Be2ZnCd2SSe4 (Cc)

This crystal was built from Mg2Cd3SSe4 (Imm2; itself made from CdSe by substitution) by replacing Mg by Be, then replacing 33.3% of the Cd by Zn in an ordered pattern, then rearranging the Zn and Cd atoms into a pattern of space group P1.

How was it computed?
Structure relaxed by HSE06 in the program VASP. Relaxed separately: r2SCAN (VASP) and the machine-learned potential PET-MAD-S 1.6.

Computing times, on virtual CPUs of a shared Intel Xeon server
Method | k-points | One run
HSE06 (VASP) | 2×2×2 | not given
r2SCAN (VASP) | 3×3×2 | not given
mBJ (VASP) | 3×3×2 | not given
TASK (GPAW) | 3×3×2 | 29 min on 8 CPUs
PBEsol0 (VASP) | 2×2×1 | not given
PET-MAD-S 1.6 | n/a | under 1 s on 1 CPU
One run is the wall time to compute the 20-atom cell from scratch, at fixed geometry with those k-points, plus any analysis of its bands, orbitals and charges, which differs between methods. Semilocal runs correct the energies, forces and stresses of HSE06 (VASP) for a coarse k-mesh, and a single run's time leaves them out.

The formation energy's elemental references include the S8 molecule. The HSE06 k-mesh is coarse, which can put its gap about 0.1 eV off.

What does the calculation predict?
Method | Band gap (eV) | Formation energy (eV/atom) | Volume per atom (Å³) | Bulk modulus (GPa)
HSE06 | 2.64 | −0.805 | 21.90 | n/a
r2SCAN | 2.11 | −0.815 | 21.90 | n/a
PET-MAD-S 1.6 | n/a | −0.839 | 21.84 | 61

In HSE06 the gap is nearly direct in this ordered cell; the valence edge is mainly Se p and S p.

What is known of its stability?
At 0 K, PBEsol in the program VASP finds no imaginary vibration at the zone centre. In HSE06 another ordering, of space group Cm, lies 5 meV/atom lower.

Where are the atoms?
data_Be2ZnCd2SSe4
_symmetry_space_group_name_H-M 'Cc'
_symmetry_Int_Tables_number 9
_cell_length_a 6.8
_cell_length_b 20.075
_cell_length_c 6.802
_cell_angle_alpha 90
_cell_angle_beta 109.37
_cell_angle_gamma 90
loop_
_atom_site_label
_atom_site_fract_x
_atom_site_fract_y
_atom_site_fract_z
Be1 0.2561 0.5417 0.4919
Be2 0.2575 0.0438 0.9934
S1 0.3511 0.2581 0.3997
Se1 0.3497 0.6358 0.3776
Se2 0.3722 0.1381 0.9009
Se3 0.3952 0.0371 0.3526
Se4 0.3931 0.458 0.3581
Zn1 0.2524 0.3613 0.4975
Cd1 0.2559 0.143 0.4945
Cd2 0.2418 0.2512 0.0087